Relaxed structures: Sr2Pt3Sn

In Sr2Pt3Sn, one Sr atom in 8 was replaced by Na or La. All runs used one cell of 24 atoms, in which the atoms and the lattice relaxed.

Sr2Pt3Sn (R-3m), relaxed in PBEsol:
{"group": "R-3m", "cell": {"a": 5.724, "c": 13.219}, "sites": [["Pt", "9d", 0, 0.5, 0.5], ["Sn", "3a", 0, 0, 0], ["Sr", "6c", 0, 0, 0.3778]]}

Sr2Pt3Sn (R-3m), relaxed in HSE06:
{"group": "R-3m", "cell": {"a": 5.816, "c": 13.164}, "sites": [["Pt", "9d", 0, 0.5, 0.5], ["Sn", "3a", 0, 0, 0], ["Sr", "6c", 0, 0, 0.3763]]}

Na substituting for Sr in Sr2Pt3Sn (R-3m), 1 in 8, relaxed in r2SCAN:
{"group": "R3m", "cell": {"a": 11.565, "c": 13.14}, "sites": [["Na", "3a", 0, 0, 0.3665], ["Pt", "9b", 0.0829, 0.1657, 0.1664], ["Pt", "9b", 0.1653, 0.0826, 0.8324], ["Pt", "18c", 0.0814, 0.4147, 0.1687], ["Sn", "3a", 0, 0, 0.9994], ["Sn", "9b", 0.0038, 0.5019, 0.0021], ["Sr", "3a", 0, 0, 0.6072], ["Sr", "9b", 0.0014, 0.5007, 0.3776], ["Sr", "9b", 0.1699, 0.3399, 0.9598]]}

Na substituting for Sr in Sr2Pt3Sn (R-3m), 1 in 8, relaxed in PBEsol:
{"group": "R3m", "cell": {"a": 11.421, "c": 13.13}, "sites": [["Na", "3a", 0, 0, 0.3686], ["Pt", "9b", 0.083, 0.1659, 0.166], ["Pt", "9b", 0.1657, 0.0828, 0.8326], ["Pt", "18c", 0.0817, 0.415, 0.1685], ["Sn", "3a", 0, 0, 0.9993], ["Sn", "9b", 0.0038, 0.5019, 0.0019], ["Sr", "3a", 0, 0, 0.6082], ["Sr", "9b", 0.0013, 0.5007, 0.3784], ["Sr", "9b", 0.1696, 0.3393, 0.9587]]}

Na substituting for Sr in Sr2Pt3Sn (R-3m), 1 in 8, relaxed in HSE06:
{"group": "R3m", "cell": {"a": 11.607, "c": 13.049}, "sites": [["Na", "3a", 0, 0, 0.3654], ["Pt", "9b", 0.0829, 0.1658, 0.1665], ["Pt", "9b", 0.1651, 0.0826, 0.8322], ["Pt", "18c", 0.0813, 0.4146, 0.1689], ["Sn", "3a", 0, 0, 0.9996], ["Sn", "9b", 0.0037, 0.5018, 0.0023], ["Sr", "3a", 0, 0, 0.6067], ["Sr", "9b", 0.0014, 0.5007, 0.377], ["Sr", "9b", 0.1701, 0.3402, 0.9605]]}

La substituting for Sr in Sr2Pt3Sn (R-3m), 1 in 8, relaxed in r2SCAN:
{"group": "R3m", "cell": {"a": 11.585, "c": 13.256}, "sites": [["La", "3a", 0, 0, 0.3796], ["Pt", "9b", 0.0829, 0.1657, 0.1697], ["Pt", "9b", 0.1677, 0.0839, 0.8341], ["Pt", "18c", 0.0867, 0.4189, 0.1647], ["Sn", "3a", 0, 0, 0.0013], ["Sn", "9b", 0.1668, 0.3336, 0.3327], ["Sr", "3a", 0, 0, 0.6278], ["Sr", "9b", 0.0024, 0.5012, 0.6213], ["Sr", "9b", 0.1669, 0.3338, 0.7098]]}

La substituting for Sr in Sr2Pt3Sn (R-3m), 1 in 8, relaxed in PBEsol:
{"group": "R3m", "cell": {"a": 11.442, "c": 13.221}, "sites": [["La", "3a", 0, 0, 0.3808], ["Pt", "9b", 0.0829, 0.1658, 0.1696], ["Pt", "9b", 0.1676, 0.0838, 0.834], ["Pt", "18c", 0.0865, 0.4189, 0.1647], ["Sn", "3a", 0, 0, 0.0013], ["Sn", "9b", 0.1668, 0.3337, 0.3326], ["Sr", "3a", 0, 0, 0.6268], ["Sr", "9b", 0.0021, 0.501, 0.6208], ["Sr", "9b", 0.1669, 0.3338, 0.7105]]}

La substituting for Sr in Sr2Pt3Sn (R-3m), 1 in 8, relaxed in HSE06:
{"group": "R3m", "cell": {"a": 11.601, "c": 13.208}, "sites": [["La", "3a", 0, 0, 0.3799], ["Pt", "9b", 0.0828, 0.1655, 0.1698], ["Pt", "9b", 0.168, 0.084, 0.8341], ["Pt", "18c", 0.087, 0.4192, 0.1647], ["Sn", "3a", 0, 0, 0.0013], ["Sn", "9b", 0.0004, 0.5002, 0.9993], ["Sr", "3a", 0, 0, 0.629], ["Sr", "9b", 0.0024, 0.5012, 0.6215], ["Sr", "9b", 0.167, 0.334, 0.7092]]}
